Relaxed structures: SrRu2IrGa4

In SrRu2IrGa4, one Ir atom in 4 was replaced by Mn, Ni or Pt. All runs used one cell of 32 atoms, in which the atoms and the lattice relaxed.

SrRu2IrGa4 (R-3m), relaxed in HSE12s:
{"group": "R-3m", "cell": {"a": 4.197, "c": 27.899}, "sites": [["Ga", "6c", 0, 0, 0.1337], ["Ga", "6c", 0, 0, 0.4093], ["Ir", "3b", 0, 0, 0.5], ["Ru", "6c", 0, 0, 0.2294], ["Sr", "3a", 0, 0, 0]]}

SrRu2IrGa4 (R-3m), relaxed in HSE06:
{"group": "R-3m", "cell": {"a": 4.208, "c": 27.844}, "sites": [["Ga", "6c", 0, 0, 0.1332], ["Ga", "6c", 0, 0, 0.409], ["Ir", "3b", 0, 0, 0.5], ["Ru", "6c", 0, 0, 0.2297], ["Sr", "3a", 0, 0, 0]]}

Mn substituting for Ir in SrRu2IrGa4 (R-3m), 1 in 4, spin-polarized, relaxed in r2SCAN:
{"group": "R-3m", "cell": {"a": 8.447, "c": 27.779}, "sites": [["Ga", "6c", 0, 0, 0.1342], ["Ga", "6c", 0, 0, 0.4076], ["Ga", "18h", 0.0007, 0.5004, 0.4088], ["Ga", "18h", 0.0055, 0.5028, 0.8685], ["Ir", "9d", 0, 0.5, 0.5], ["Mn", "3b", 0, 0, 0.5], ["Ru", "6c", 0, 0, 0.2305], ["Ru", "18h", 0.0034, 0.5017, 0.228], ["Sr", "3a", 0, 0, 0], ["Sr", "9e", 0, 0.5, 0]]}

Mn substituting for Ir in SrRu2IrGa4 (R-3m), 1 in 4, spin-polarized, relaxed in PBEsol:
{"group": "R-3m", "cell": {"a": 8.42, "c": 27.34}, "sites": [["Ga", "6c", 0, 0, 0.0929], ["Ga", "6c", 0, 0, 0.3667], ["Ga", "18h", 0.0006, 0.5003, 0.9076], ["Ga", "18h", 0.0031, 0.5016, 0.3687], ["Ir", "9e", 0, 0.5, 0], ["Mn", "3a", 0, 0, 0], ["Ru", "6c", 0, 0, 0.2695], ["Ru", "18h", 0.003, 0.5015, 0.7283], ["Sr", "3b", 0, 0, 0.5], ["Sr", "9d", 0, 0.5, 0.5]]}

Mn substituting for Ir in SrRu2IrGa4 (R-3m), 1 in 4, spin-polarized, relaxed in HSE12s:
{"group": "R-3m", "cell": {"a": 8.427, "c": 27.896}, "sites": [["Ga", "6c", 0, 0, 0.0927], ["Ga", "6c", 0, 0, 0.3651], ["Ga", "18h", 0.0008, 0.5004, 0.9095], ["Ga", "18h", 0.0085, 0.5043, 0.3683], ["Ir", "9e", 0, 0.5, 0], ["Mn", "3a", 0, 0, 0], ["Ru", "6c", 0, 0, 0.2697], ["Ru", "18h", 0.003, 0.5015, 0.7279], ["Sr", "3b", 0, 0, 0.5], ["Sr", "9d", 0, 0.5, 0.5]]}

Mn substituting for Ir in SrRu2IrGa4 (R-3m), 1 in 4, spin-polarized, relaxed in HSE06:
{"group": "R-3m", "cell": {"a": 8.443, "c": 27.826}, "sites": [["Ga", "6c", 0, 0, 0.1346], ["Ga", "6c", 0, 0, 0.4075], ["Ga", "18h", 0.0011, 0.5005, 0.4092], ["Ga", "18h", 0.0076, 0.5038, 0.8687], ["Ir", "9d", 0, 0.5, 0.5], ["Mn", "3b", 0, 0, 0.5], ["Ru", "6c", 0, 0, 0.2306], ["Ru", "18h", 0.003, 0.5015, 0.228], ["Sr", "3a", 0, 0, 0], ["Sr", "9e", 0, 0.5, 0]]}

Ni substituting for Ir in SrRu2IrGa4 (R-3m), 1 in 4, relaxed in r2SCAN:
{"group": "R-3m", "cell": {"a": 8.419, "c": 27.668}, "sites": [["Ga", "6c", 0, 0, 0.0892], ["Ga", "6c", 0, 0, 0.3671], ["Ga", "18h", 0.0018, 0.5009, 0.9086], ["Ga", "18h", 0.0024, 0.5012, 0.633], ["Ir", "9e", 0, 0.5, 0], ["Ni", "3a", 0, 0, 0], ["Ru", "6c", 0, 0, 0.2702], ["Ru", "18h", 0.0012, 0.5006, 0.7291], ["Sr", "3b", 0, 0, 0.5], ["Sr", "9d", 0, 0.5, 0.5]]}

Ni substituting for Ir in SrRu2IrGa4 (R-3m), 1 in 4, relaxed in PBEsol:
{"group": "R-3m", "cell": {"a": 8.401, "c": 27.254}, "sites": [["Ga", "6c", 0, 0, 0.0903], ["Ga", "6c", 0, 0, 0.3677], ["Ga", "18h", 0.002, 0.501, 0.9074], ["Ga", "18h", 0.0027, 0.5013, 0.6325], ["Ir", "9e", 0, 0.5, 0], ["Ni", "3a", 0, 0, 0], ["Ru", "6c", 0, 0, 0.27], ["Ru", "18h", 0.0008, 0.5004, 0.7295], ["Sr", "3b", 0, 0, 0.5], ["Sr", "9d", 0, 0.5, 0.5]]}

Ni substituting for Ir in SrRu2IrGa4 (R-3m), 1 in 4, relaxed in HSE12s:
{"group": "R-3m", "cell": {"a": 8.387, "c": 27.729}, "sites": [["Ga", "6c", 0, 0, 0.0885], ["Ga", "6c", 0, 0, 0.3665], ["Ga", "18h", 0.0017, 0.5008, 0.9092], ["Ga", "18h", 0.002, 0.501, 0.6337], ["Ir", "9e", 0, 0.5, 0], ["Ni", "3a", 0, 0, 0], ["Ru", "6c", 0, 0, 0.2706], ["Ru", "18h", 0.0012, 0.5006, 0.7289], ["Sr", "3b", 0, 0, 0.5], ["Sr", "9d", 0, 0.5, 0.5]]}

Ni substituting for Ir in SrRu2IrGa4 (R-3m), 1 in 4, relaxed in HSE06:
{"group": "R-3m", "cell": {"a": 8.41, "c": 27.675}, "sites": [["Ga", "6c", 0, 0, 0.0889], ["Ga", "6c", 0, 0, 0.3668], ["Ga", "18h", 0.0017, 0.5008, 0.6331], ["Ga", "18h", 0.0019, 0.501, 0.9089], ["Ir", "9e", 0, 0.5, 0], ["Ni", "3a", 0, 0, 0], ["Ru", "6c", 0, 0, 0.2702], ["Ru", "18h", 0.0013, 0.5006, 0.729], ["Sr", "3b", 0, 0, 0.5], ["Sr", "9d", 0, 0.5, 0.5]]}

Pt substituting for Ir in SrRu2IrGa4 (R-3m), 1 in 4, relaxed in r2SCAN:
{"group": "R-3m", "cell": {"a": 8.443, "c": 27.756}, "sites": [["Ga", "6c", 0, 0, 0.1328], ["Ga", "6c", 0, 0, 0.408], ["Ga", "18h", 0.0012, 0.5006, 0.5913], ["Ga", "18h", 0.0037, 0.5019, 0.8681], ["Ir", "9d", 0, 0.5, 0.5], ["Pt", "3b", 0, 0, 0.5], ["Ru", "6c", 0, 0, 0.2306], ["Ru", "18h", 0.0013, 0.5007, 0.2294], ["Sr", "3a", 0, 0, 0], ["Sr", "9e", 0, 0.5, 0]]}

Pt substituting for Ir in SrRu2IrGa4 (R-3m), 1 in 4, relaxed in PBEsol:
{"group": "R-3m", "cell": {"a": 8.426, "c": 27.331}, "sites": [["Ga", "6c", 0, 0, 0.1322], ["Ga", "6c", 0, 0, 0.4068], ["Ga", "18h", 0.001, 0.5005, 0.5925], ["Ga", "18h", 0.0035, 0.5017, 0.8687], ["Ir", "9d", 0, 0.5, 0.5], ["Pt", "3b", 0, 0, 0.5], ["Ru", "6c", 0, 0, 0.2309], ["Ru", "18h", 0.0012, 0.5006, 0.2296], ["Sr", "3a", 0, 0, 0], ["Sr", "9e", 0, 0.5, 0]]}

Pt substituting for Ir in SrRu2IrGa4 (R-3m), 1 in 4, relaxed in HSE12s:
{"group": "R-3m", "cell": {"a": 8.41, "c": 27.831}, "sites": [["Ga", "6c", 0, 0, 0.0915], ["Ga", "6c", 0, 0, 0.3668], ["Ga", "18h", 0.002, 0.501, 0.0907], ["Ga", "18h", 0.004, 0.502, 0.3673], ["Ir", "9e", 0, 0.5, 0], ["Pt", "3a", 0, 0, 0], ["Ru", "6c", 0, 0, 0.2699], ["Ru", "18h", 0.0016, 0.5008, 0.729], ["Sr", "3b", 0, 0, 0.5], ["Sr", "9d", 0, 0.5, 0.5]]}

Pt substituting for Ir in SrRu2IrGa4 (R-3m), 1 in 4, relaxed in HSE06:
{"group": "R-3m", "cell": {"a": 8.432, "c": 27.765}, "sites": [["Ga", "6c", 0, 0, 0.0918], ["Ga", "6c", 0, 0, 0.3671], ["Ga", "18h", 0.0013, 0.5006, 0.091], ["Ga", "18h", 0.004, 0.502, 0.3679], ["Ir", "9e", 0, 0.5, 0], ["Pt", "3a", 0, 0, 0], ["Ru", "6c", 0, 0, 0.2696], ["Ru", "18h", 0.0015, 0.5008, 0.7292], ["Sr", "3b", 0, 0, 0.5], ["Sr", "9d", 0, 0.5, 0.5]]}
